Relaxed structures: SiO2

Biaxial strain was applied to SiO2 in the (111) plane. Positive strain is tensile. The atoms and the rest of the lattice relaxed, so that the only stress is the imposed one.

SiO2 (Fd-3m), -1% biaxial strain in the (111) plane, relaxed in PBEsol:
{"group": "R-3m", "cell": {"a": 5.201, "c": 12.967}, "sites": [["O", "3b", 0, 0, 0.5], ["O", "9e", 0, 0.5, 0], ["Si", "6c", 0, 0, 0.376]]}

SiO2 (Fd-3m), -0.5% biaxial strain in the (111) plane, relaxed in PBEsol:
{"group": "R-3m", "cell": {"a": 5.227, "c": 12.917}, "sites": [["O", "3a", 0, 0, 0], ["O", "9d", 0, 0.5, 0.5], ["Si", "6c", 0, 0, 0.1245]]}

SiO2 (Fd-3m), +0.5% biaxial strain in the (111) plane, relaxed in PBEsol:
{"group": "R-3m", "cell": {"a": 5.28, "c": 12.821}, "sites": [["O", "3b", 0, 0, 0.5], ["O", "9e", 0, 0.5, 0], ["Si", "6c", 0, 0, 0.3745]]}

SiO2 (Fd-3m), +1% biaxial strain in the (111) plane, relaxed in PBEsol:
{"group": "R-3m", "cell": {"a": 5.306, "c": 12.775}, "sites": [["O", "3b", 0, 0, 0.5], ["O", "9e", 0, 0.5, 0], ["Si", "6c", 0, 0, 0.374]]}

SiO2 (Fd-3m), +1% biaxial strain in the (111) plane, other dimensions held, relaxed in PBEsol:
{"group": "R-3m", "cell": {"a": 5.306, "c": 12.869}, "sites": [["O", "3b", 0, 0, 0.5], ["O", "9e", 0, 0.5, 0], ["Si", "6c", 0, 0, 0.3745]]}
